Trigonal Zr2Fe3W from first principles

Zr2Fe3W was derived from Zr2V3W (R-3m) by replacing V by Fe.

The geometry is from r2SCAN (our DFT code, 500 eV cutoff) under symmetry constraints. Values from the hybrid HSE06 (our DFT code), PBEsol (our DFT code) and the machine-learned potential PET-OMat-S follow a separate relaxation.

Computing times, on virtual CPUs of a shared AMD EPYC server
Method | k-points | One run
r2SCAN (our DFT code) | 8×8×8 | 51 s on 2 CPUs
r2SCAN (VASP) | 8×8×8 | not given
PBEsol (our DFT code) | 8×8×8 | 53 s on 1 CPU
r2SCAN+rVV10 (our DFT code) | 8×8×8 | 50 s on 1 CPU
HSE06 (our DFT code) | 8×8×8 | 64 s on 12 CPUs
PET-OMat-S | n/a | under 1 s on 1 CPU
PBEsol+DMFT (w2dynamics) | 8×8×8 | not given
One run is the wall time to compute the 6-atom cell from scratch, at fixed geometry with those k-points, plus any analysis of its bands, orbitals and charges, which differs between methods. DMFT's k-points and times are for primitive cells, which can have fewer atoms, and one run covers its bands and all the iterations of its loop.

r2SCAN tends to overstate a metal's moments. HSE06 tends to make a metal's bands too wide and its moments too large, so a GGA is often nearer to measurement. The density of states is a broadened average over interpolated bands, and can be 20% or more from the value at the Fermi level itself. Bulk Zr2Fe3W (Zr2Fe3W) was computed with parallel spins. At its relaxed geometry under PBEsol, one antiparallel start ends within 15 meV per magnetic atom, so the true order is left open. That test may not hold for r2SCAN, which finds much larger moments.

The crystal is trigonal, R-3m (No. 166, hexagonal axes), with a = 5.104 Å, c = 12.609 Å. Its sites are Fe 9d (0, 1/2, 1/2); Zr 6c (0, 0, 0.3741); W 3a (0, 0, 0).

Formation energy (eV/atom): r2SCAN gives −0.074, HSE06 gives −0.009, PBEsol gives −0.238, PET-OMat-S gives −0.194
Spin moment per atom (μB): r2SCAN gives 0.89, HSE06 gives 1.00, PBEsol gives 0.26
Volume per atom (Å³): r2SCAN gives 15.80, HSE06 gives 16.46, PBEsol gives 14.57, PET-OMat-S gives 15.13
Bulk modulus (GPa): PBEsol gives 204, PET-OMat-S gives 159
Density of states within 0.4 eV of E_F (states/eV per atom): r2SCAN gives 0.70, HSE06 gives 0.41, PBEsol gives 1.06
Shear modulus (GPa): PBEsol gives 77, PET-OMat-S gives 61
Debye temperature from elasticity (K): PBEsol gives 377, PET-OMat-S gives 337

It has no band gap in r2SCAN. It has none in HSE06 either. Dynamical mean-field theory (PBEsol+DMFT in w2dynamics; U = 6.6 eV and J = 0.82 eV on Fe d) describes the paramagnet at 600 K. Such results depend on U and J. The paramagnet is a Fermi liquid. It has a mass enhancement of 1.8 and unscreened d moments of up to 0.8 μB.

At 0 K, PBEsol finds no imaginary vibration at the zone centre.